Relaxed structures: CrN

In CrN, one Cr atom in 16 was replaced by Zr, Mo or W. All runs used one cell of 32 atoms, in which the atoms and the lattice relaxed.

Zr substituting for Cr in CrN (Fm-3m), 1 in 16, spin-polarized, not the ground state, relaxed in PBEsol (Quantum ESPRESSO):
{"group": "Im-3m", "cell": {"a": 8.207}, "sites": [["Cr", "6b", 0, 0, 0.5], ["Cr", "24h", 0, 0.2545, 0.2545], ["N", "8c", 0.25, 0.25, 0.25], ["N", "12d", 0, 0.25, 0.5], ["N", "12e", 0, 0, 0.2617], ["Zr", "2a", 0, 0, 0]]}

Mo substituting for Cr in CrN (Fm-3m), 1 in 16, spin-polarized, not the ground state, relaxed in PBEsol (Quantum ESPRESSO):
{"group": "R3m", "cell": {"a": 11.535, "c": 7.053}, "sites": [["Cr", "9b", 0.0068, 0.5034, 0.9878], ["Cr", "9b", 0.075, 0.15, 0.6736], ["Cr", "9b", 0.1733, 0.0867, 0.3404], ["Cr", "18c", 0.0021, 0.2543, 0.0006], ["Mo", "3a", 0, 0, 0.9761], ["N", "3a", 0, 0, 0.4878], ["N", "9b", 0.0026, 0.5013, 0.4963], ["N", "9b", 0.082, 0.1639, 0.1633], ["N", "9b", 0.1807, 0.0904, 0.8255], ["N", "18c", 0.0026, 0.2496, 0.5018]]}

W substituting for Cr in CrN (Fm-3m), 1 in 16, spin-polarized, not the ground state, relaxed in PBEsol (Quantum ESPRESSO):
{"group": "Fmm2", "cell": {"a": 8.182, "b": 11.576, "c": 11.558}, "sites": [["Cr", "4a", 0, 0, 0.2452], ["Cr", "4a", 0, 0, 0.5024], ["Cr", "4a", 0, 0, 0.7415], ["Cr", "8c", 0, 0.2462, 0.4957], ["Cr", "8c", 0, 0.2479, 0.7534], ["Cr", "16e", 0.248, 0.1285, 0.3719], ["Cr", "16e", 0.2499, 0.123, 0.6243], ["N", "8b", 0.25, 0.25, 0.0002], ["N", "8b", 0.25, 0.25, 0.2472], ["N", "8c", 0, 0.1227, 0.3734], ["N", "8c", 0, 0.1237, 0.8741], ["N", "8c", 0, 0.1267, 0.6241], ["N", "8c", 0, 0.1332, 0.1287], ["N", "8d", 0.2443, 0, 0.4969], ["N", "8d", 0.2497, 0, 0.7507], ["W", "4a", 0, 0, 0.0065]]}
